Crystal record: LaAgCdAs2 (P3m1)

The starting structure is a calculated one, made by putting other elements into a structure from the Materials Project or the Crystallography Open Database and relaxing it with the learned potential PET-OMat.

Method
The geometry is from r2SCAN (VASP, 450 eV cutoff) under symmetry constraints. Single-point runs followed with the hybrid HSE06 (VASP).

Computing times, on virtual CPUs of a shared Intel Xeon server
Method | k-points | One run
r2SCAN (VASP) | 6×6×4 | not given
LAK (VASP) | 6×6×4 | not given
TASK (GPAW) | 6×6×4 | 3.1 min on 2 CPUs
HSEsol (VASP) | 4×4×2 | not given
HSE06 (VASP) | 4×4×2 | not given
RPA@r2SCAN (VASP) | n/a | not given
One run is the wall time to compute the 5-atom cell from scratch, at fixed geometry with those k-points, plus any analysis of its bands, orbitals and charges, which differs between methods. The RPA's time for a cell covers about twenty starts of its program, on the primitive cell and several k-meshes, which count as one run.

For the thermal conductivity, force constants were fitted to randomly displaced supercells, with k-meshes of their own, for the phonons' Boltzmann equation with three-phonon, four-phonon and isotope scattering. The crystal is perfect, ordered and at its 0 K volume, and conduction and scattering by electrons are left out. With r2SCAN or PBEsol, half of about 90 measured crystals came within a fifth and nine in ten within a factor of 2, not counting the softest and most anharmonic, for which no value is given. Heat that tunnels between modes is added, by Wigner's formula. Where no program gave Born charges under r2SCAN, PBEsol's were used, which in eleven tests changed a value by up to 4%. Where vibrations are sensitive to thermal motion, as here, PBEsol has typically come out a sixth too low. A learned potential lacks long-range dipole forces, and is typically 10 to 25% from DFT.

Properties
Method | Band gap (eV) | Formation energy (eV/atom) | Volume per atom (Å³) | Mean lattice thermal conductivity at 300 K (W/(m K))
r2SCAN | 0.84 | −0.843 | 24.32 | 2.20
HSE06 | 1.07 | n/a | n/a | n/a

In r2SCAN the gap is direct. Local-orbital LDA in the program PySCF disagrees on the band gap, giving 0.22 eV. PBEsol+D3(BJ) in the program GPAW disagrees on the band gap, giving 0.37 eV.

Stability
At 0 K, r2SCAN finds no imaginary vibration at the zone centre. The RPA's numerical error is about 5 meV per atom in a crystal with a clear gap and 15 in one without, or at times three times that, so it doesn't resolve smaller differences. In RPA@r2SCAN (VASP), at the r2SCAN geometry, this crystal's formation energy from the elements is −0.741 eV/atom.

Structure
Trigonal, P3m1 (No. 156), with a = 4.429 Å, c = 7.157 Å
As 1b (1/3, 2/3, 0.747), 1c (2/3, 1/3, 0.225)
Ag 1b (1/3, 2/3, 0.344)
Cd 1c (2/3, 1/3, 0.605)
La 1a (0, 0, 0.000)